Computed properties of CaPdSn2 (Pnma)

This crystal was modelled from BaPdSn2 (Cmcm; itself a constructed crystal) by relaxing it anew from a structure of space group Pnma, then replacing Ba by Ca.

Method
Structure relaxed by r2SCAN in the program VASP. Relaxed separately: PBEsol (GPAW) and the machine-learned potential PET-OMAD-S.

Computing times, on virtual CPUs of a shared Intel Xeon server
Method | k-points | One run
r2SCAN (VASP) | 4×5×5 | not given
r2SCAN (GPAW) | 4×5×5 | 37 min on 8 CPUs
PBEsol (GPAW) | 4×5×5 | 5.3 min on 8 CPUs
PET-OMAD-S | n/a | under 1 s on 1 CPU
One run is the wall time to compute the 16-atom cell from scratch, at fixed geometry with those k-points, plus any analysis of its bands, orbitals and charges, which differs between methods.

In a related crystal, the density of states within 0.4 eV of E_F still moved on a denser k-mesh. The density of states is a broadened average over interpolated bands, and can be 20% or more from the value at the Fermi level itself.

Properties
Property | Method and value
Formation energy (eV/atom) | r2SCAN gives −0.636, PBEsol gives −0.669, PET-OMAD-S gives −0.681
Volume per atom (Å³) | r2SCAN gives 23.45, PBEsol gives 22.77, PET-OMAD-S gives 22.72
Bulk modulus (GPa) | PET-OMAD-S gives 66
Density of states within 0.4 eV of E_F (states/eV per atom) | r2SCAN gives 0.36, PBEsol gives 0.40

It has no band gap in r2SCAN, and the states at the Fermi level are mainly Sn p and Pd d.

Experiment
A sample of this composition has been made, with a cell that fits Cmcm (Hoffmann et al., 1999).

Stability
At 0 K, PET-OMAD-S finds no imaginary vibration in a supercell of 32 atoms.

Structure
The crystal is orthorhombic (Pnma). Its primitive cell in extended XYZ format, in Å:
16
Lattice="8.539 0 0 0 7.3315 0 0 0 5.9926" pbc="T T T"
Pd 7.904 5.499 2.216
Pd 0.635 1.833 3.777
Pd 4.905 1.833 5.212
Pd 3.634 5.499 0.781
Sn 5.92 4.008 0.712
Sn 2.619 3.324 5.281
Sn 6.889 3.324 3.708
Sn 1.65 4.008 2.285
Sn 1.65 6.99 2.285
Sn 6.889 0.342 3.708
Sn 2.619 0.342 5.281
Sn 5.92 6.99 0.712
Ca 4.524 5.499 3.697
Ca 4.015 1.833 2.295
Ca 8.284 1.833 0.701
Ca 0.255 5.499 5.291